Relaxed structures: MgLa2GeO6

In MgLa2GeO6, one La atom in 6 was replaced by Gd or W. All runs used one cell of 30 atoms, in which the atoms and the lattice relaxed.

Gd substituting for La in MgLa2GeO6 (R-3), 1 in 6, spin-polarized, relaxed in PBEsol (VASP):
30
Lattice="-2.7501 4.7634 0 2.7501 4.7634 0 0 0 -13.1975" pbc="T T T"
Ge 0 6.351 -12.143
O -1.131 5.272 -11.074
O 1.5 5.911 -11.074
O -0.369 7.87 -11.074
La 0 3.176 -11.037
Mg 0 0 -9.962
La 0 6.351 -8.851
O 0.342 1.651 -8.809
O -1.492 3.641 -8.809
O 1.149 4.235 -8.809
Ge 0 3.176 -7.735
La 0 0 -6.629
O -1.146 2.121 -6.65
O 1.486 2.711 -6.65
O -0.34 4.695 -6.65
Mg 0 6.351 -5.522
La 0 3.176 -4.44
O 1.261 5.224 -4.391
O -1.607 5.823 -4.391
O 0.346 8.007 -4.391
Ge 0 0 -3.312
O -0.349 1.506 -2.215
O 1.62 3.708 -2.215
O -1.271 4.313 -2.215
La 0 6.351 -2.2
Mg 0 3.176 -1.112
Gd 0 0 -0.099
O 0.455 4.845 -0.019
O -1.532 6.711 -0.019
O 1.077 7.498 -0.019

Gd substituting for La in MgLa2GeO6 (R-3), 1 in 6, spin-polarized, relaxed in r2SCAN (VASP):
30
Lattice="-2.7538 4.7697 0 2.7538 4.7697 0 0 0 -13.2664" pbc="T T T"
Ge 0 6.36 -12.207
La 0 3.18 -11.1
O -1.145 5.295 -11.141
O 1.495 5.901 -11.141
O -0.35 7.884 -11.141
Mg 0 0 -10.012
O 0.323 1.653 -8.852
O -1.483 3.663 -8.852
O 1.16 4.223 -8.852
La 0 6.36 -8.893
Ge 0 3.18 -7.776
La 0 0 -6.664
O -1.159 2.142 -6.69
O 1.478 2.695 -6.69
O -0.319 4.702 -6.69
Mg 0 6.36 -5.55
La 0 3.18 -4.458
O 1.273 5.249 -4.409
O -1.599 5.812 -4.409
O 0.325 8.018 -4.409
Ge 0 0 -3.328
O -0.331 1.509 -2.231
O 1.613 3.729 -2.231
O -1.282 4.302 -2.231
La 0 6.36 -2.213
Mg 0 3.18 -1.119
Gd 0 0 -0.085
O 0.437 4.85 -0.014
O -1.526 6.736 -0.014
O 1.089 7.493 -0.014

W substituting for La in MgLa2GeO6 (R-3), 1 in 6, spin-polarized, relaxed in PBEsol (VASP):
30
Lattice="-2.744 4.7528 0 2.744 4.7528 0 0 0 -13.3296" pbc="T T T"
Ge 0 6.337 -12.207
La 0 3.169 -11.124
O -1.014 5.244 -11.056
O 1.454 6.005 -11.056
O -0.44 7.762 -11.056
Mg 0 0 -10.177
La 0 6.337 -8.997
O 0.309 1.625 -8.855
O -1.491 3.673 -8.855
O 1.182 4.208 -8.855
Ge 0 3.169 -7.815
La 0 0 -6.847
O -1.132 2.129 -6.676
O 1.466 2.708 -6.676
O -0.334 4.669 -6.676
Mg 0 6.337 -5.589
La 0 3.169 -4.594
O 1.241 5.226 -4.406
O -1.583 5.818 -4.406
O 0.342 7.967 -4.406
Ge 0 0 -3.458
O -0.338 1.482 -2.197
O 1.629 3.719 -2.197
O -1.291 4.304 -2.197
La 0 6.337 -2.141
Mg 0 3.169 -1.013
W 0 0 -0.675
O 0.683 4.885 -0.013
O -1.599 6.472 -0.013
O 0.916 7.654 -0.013

W substituting for La in MgLa2GeO6 (R-3), 1 in 6, spin-polarized, relaxed in r2SCAN (VASP):
30
Lattice="-2.7494 4.762 0 2.7494 4.762 0 0 0 -13.3805" pbc="T T T"
Ge 0 6.349 -12.259
La 0 3.175 -11.185
O -1.03 5.265 -11.112
O 1.454 5.999 -11.112
O -0.424 7.783 -11.112
Mg 0 0 -10.209
La 0 6.349 -9.035
O 0.294 1.632 -8.884
O -1.483 3.692 -8.884
O 1.189 4.201 -8.884
Ge 0 3.175 -7.844
La 0 0 -6.87
O -1.146 2.151 -6.703
O 1.46 2.695 -6.703
O -0.314 4.679 -6.703
Mg 0 6.349 -5.609
La 0 3.175 -4.606
O 1.255 5.251 -4.414
O -1.579 5.811 -4.414
O 0.323 7.986 -4.414
Ge 0 0 -3.458
O -0.332 1.486 -2.206
O 1.628 3.732 -2.206
O -1.297 4.306 -2.206
La 0 6.349 -2.165
Mg 0 3.175 -1.024
W 0 0 -0.659
O 0.656 4.895 -0.009
O -1.588 6.509 -0.009
O 0.932 7.645 -0.009
